Crystal record: VPtS2Se2 (C2/m)

VPtS2Se2 was built from TiPtS2Se2 (C2/m; itself made from PtSe2 by substitution) by replacing Ti by V.

VASP relaxed the cell in PBE+D3(BJ), with PBE PAW potentials (S, V_sv, Se, Pt), a 500 eV cutoff, Gaussian smearing of 0.1 eV.

Computing times, on virtual CPUs of a shared server
Method | k-points | One run
PBE+D3(BJ) (VASP) | 11×8×11 | 4 min on 8 CPUs
One run is the wall time to compute the 6-atom cell from scratch, at fixed geometry with those k-points, plus any analysis of its bands, orbitals and charges, which differs between methods.

A machine-learned potential finds that this structure, once disturbed, distorts and gains at least 25 meV per atom. The density of states is a broadened average over interpolated bands, and can be 20% or more from the value at the Fermi level itself. The formation energy's elemental references include the S8 molecule. The spins were started parallel, and another order may lie lower.

The crystal is monoclinic (C2/m). Its primitive cell in extended XYZ format, in Å:
6
Lattice="0 3.4637 0 -3.0115 0 5.3652 6.1568 -1.7318 -0.1612" pbc="T T T"
S 2.544 0 3.669
S 0.601 1.732 1.535
V 0 0 0
Se 3.875 1.732 0.868
Se -0.73 0 4.336
Pt -1.506 1.732 2.683

Property | PBE+D3(BJ)
Formation energy (eV/atom) | −0.520
Spin moment per atom (μB) | 0.19
Volume per atom (Å³) | 18.79
Density of states at E_F (states/eV per atom) | 0.40

It has no band gap in PBE+D3(BJ).